Relaxed structures: NiO2F

One point defect at a time was put into NiO2F: F vacancy; Ni vacancy; O interstitial. The perfect cell has 32 atoms. Its lattice was held, and the atoms relaxed.

NiO2F (C2221), relaxed in r2SCAN:
{"group": "C222_1", "cell": {"a": 5.229, "b": 6.1, "c": 4.681}, "sites": [["F", "4a", 0.1399, 0, 0.5], ["Ni", "4b", 0, 0.2074, 0.75], ["O", "8c", 0.154, 0.3919, 0.4814]]}

A neutral F vacancy in NiO2F (C2221), 32-atom cell, spin-polarized, relaxed in r2SCAN:
{"group": "C2", "cell": {"a": 9.363, "b": 10.457, "c": 7.69, "beta": 127.5}, "sites": [["F", "2a", 0, 0.8308, 0], ["F", "2b", 0, 0.4208, 0.5], ["F", "2b", 0, 0.9211, 0.5], ["F", "4c", 0.2455, 0.6732, 0.0005], ["F", "4c", 0.2486, 0.0766, 0.4999], ["Ni", "4c", 0.0196, 0.0021, 0.296], ["Ni", "4c", 0.0276, 0.4981, 0.3012], ["Ni", "4c", 0.2273, 0.7521, 0.207], ["Ni", "4c", 0.2314, 0.2501, 0.2005], ["O", "4c", 0.0418, 0.6638, 0.6076], ["O", "4c", 0.0451, 0.1681, 0.6084], ["O", "4c", 0.0616, 0.0991, 0.1115], ["O", "4c", 0.0645, 0.5779, 0.1081], ["O", "4c", 0.1784, 0.3312, 0.3778], ["O", "4c", 0.1917, 0.8312, 0.4023], ["O", "4c", 0.1967, 0.4144, 0.8886], ["O", "4c", 0.2166, 0.9158, 0.8916]]}

A neutral F vacancy in NiO2F (C2221), 32-atom cell, spin-polarized, relaxed in PBEsol (doubtful):
{"group": "C2", "cell": {"a": 9.362, "b": 10.461, "c": 7.702, "beta": 127.43}, "sites": [["F", "2a", 0, 0.826, 0], ["F", "2b", 0, 0.4255, 0.5], ["F", "2b", 0, 0.9254, 0.5], ["F", "4c", 0.2476, 0.6799, 0.0026], ["F", "4c", 0.2491, 0.07, 0.4991], ["Ni", "4c", 0.0159, 0.0047, 0.2918], ["Ni", "4c", 0.0239, 0.4972, 0.2937], ["Ni", "4c", 0.2283, 0.2525, 0.1997], ["Ni", "4c", 0.2289, 0.7508, 0.2134], ["O", "4c", 0.0431, 0.6647, 0.6051], ["O", "4c", 0.0461, 0.171, 0.608], ["O", "4c", 0.0613, 0.0981, 0.1104], ["O", "4c", 0.0631, 0.5748, 0.1078], ["O", "4c", 0.1795, 0.325, 0.3778], ["O", "4c", 0.1919, 0.8236, 0.4048], ["O", "4c", 0.199, 0.4208, 0.8919], ["O", "4c", 0.2144, 0.9187, 0.8911]]}

A neutral Ni vacancy in NiO2F (C2221), 32-atom cell, spin-polarized, relaxed in r2SCAN:
{"group": "C2", "cell": {"a": 9.363, "b": 12.201, "c": 7.018, "beta": 131.84}, "sites": [["F", "4c", 0.0496, 0.8744, 0.8454], ["F", "4c", 0.0507, 0.3732, 0.853], ["F", "4c", 0.201, 0.1236, 0.6497], ["F", "4c", 0.204, 0.6285, 0.6524], ["Ni", "2a", 0, 0.2695, 0], ["Ni", "2a", 0, 0.7738, 0], ["Ni", "2b", 0, 0.2257, 0.5], ["Ni", "4c", 0.2433, 0.0276, 0.4813], ["Ni", "4c", 0.2494, 0.4751, 0.9876], ["O", "4c", 0.0342, 0.0701, 0.8392], ["O", "4c", 0.0382, 0.5721, 0.8437], ["O", "4c", 0.0567, 0.1779, 0.841], ["O", "4c", 0.0652, 0.6749, 0.8546], ["O", "4c", 0.1942, 0.4295, 0.6647], ["O", "4c", 0.2052, 0.9277, 0.6591], ["O", "4c", 0.2175, 0.3206, 0.6637], ["O", "4c", 0.2207, 0.8254, 0.6557]]}

A neutral Ni vacancy in NiO2F (C2221), 32-atom cell, spin-polarized, relaxed in PBEsol (doubtful):
{"group": "C2", "cell": {"a": 9.362, "b": 12.231, "c": 7.019, "beta": 131.83}, "sites": [["F", "4c", 0.0559, 0.8809, 0.365], ["F", "4c", 0.0587, 0.3802, 0.358], ["F", "4c", 0.192, 0.1183, 0.1392], ["F", "4c", 0.2014, 0.6166, 0.1385], ["Ni", "2a", 0, 0.2247, 0], ["Ni", "2b", 0, 0.2786, 0.5], ["Ni", "2b", 0, 0.7721, 0.5], ["Ni", "4c", 0.2425, 0.5168, 0.9927], ["Ni", "4c", 0.2483, 0.4855, 0.4836], ["O", "4c", 0.0418, 0.5755, 0.3581], ["O", "4c", 0.0459, 0.0777, 0.3607], ["O", "4c", 0.0576, 0.68, 0.3544], ["O", "4c", 0.0624, 0.1832, 0.352], ["O", "4c", 0.1857, 0.424, 0.1434], ["O", "4c", 0.204, 0.922, 0.1542], ["O", "4c", 0.2104, 0.3175, 0.1483], ["O", "4c", 0.2369, 0.8194, 0.1776]]}

A neutral O interstitial in NiO2F (C2221), 32-atom cell, spin-polarized, relaxed in r2SCAN:
33
Lattice="-5.2285 0 -4.6814 5.2285 0 -4.6814 0 -6.1004 4.6814" pbc="T T T"
Ni -0.007 -1.232 -8.233
O -1.847 -0.598 -7.111
F 0.671 -0.03 -6.995
O -0.818 -2.381 -4.792
F 1.676 -3.047 -4.671
F -0.849 -0.007 -4.687
O -0.81 -3.682 -4.608
O 1.713 -0.698 -4.561
O -3.484 -0.625 -4.547
Ni 2.721 -4.08 -3.557
Ni -2.65 -4.314 -3.518
Ni 0.031 -1.222 -3.518
O -4.316 -3.733 -2.453
O -1.783 -1.04 -2.495
O 0.92 -3.714 -2.406
F 3.439 -2.763 -2.438
F -1.746 -3.227 -2.317
O -4.308 -2.403 -2.279
F 0.853 -0.052 -2.269
O -1.84 -5.416 -2.227
O 0.857 -2.396 -2.226
O 3.016 -5.903 -2.092
Ni -0.024 -4.857 -1.158
Ni -2.622 -1.998 -1.168
Ni 2.56 -1.739 -1.164
O -0.855 -2.342 -0.17
F 4.412 -6.047 0
O 1.688 -5.47 -0.047
O -3.472 -5.391 -0.049
F 1.846 -3.051 -0.021
O -0.847 -3.67 0.082
O -1.314 -4.974 2.292
Ni 0.133 -4.852 3.568

A neutral O interstitial in NiO2F (C2221), 32-atom cell, spin-polarized, relaxed in PBEsol (doubtful):
33
Lattice="-5.2305 0 -4.6812 5.2305 0 -4.6812 0 -6.1155 4.6812" pbc="T T T"
Ni -0.013 -1.265 -8.219
O -1.864 -0.602 -7.094
F 0.654 -0.03 -7.004
O -0.779 -2.395 -4.776
F 1.729 -3.065 -4.673
F -0.789 -0.007 -4.699
O -0.768 -3.695 -4.602
O -3.425 -0.608 -4.555
O 1.747 -0.707 -4.549
Ni 2.779 -4.121 -3.593
Ni -2.637 -4.357 -3.528
Ni 0.023 -1.26 -3.512
O -4.355 -3.732 -2.461
O -1.873 -1.025 -2.476
O 0.845 -3.721 -2.403
F 3.367 -2.788 -2.43
F -1.826 -3.216 -2.313
O -4.365 -2.413 -2.289
F 0.818 -0.068 -2.264
O -1.858 -5.429 -2.232
O 0.795 -2.414 -2.23
O 3.012 -5.866 -2.032
Ni -0.048 -4.843 -1.193
Ni -2.646 -1.966 -1.162
Ni 2.56 -1.71 -1.16
O -0.832 -2.346 -0.153
O -3.428 -5.406 -0.059
F 4.485 -6.071 0.01
O 1.724 -5.507 -0.024
F 1.89 -3.062 -0.03
O -0.818 -3.672 0.059
O -1.302 -4.995 2.253
Ni 0.136 -4.831 3.559
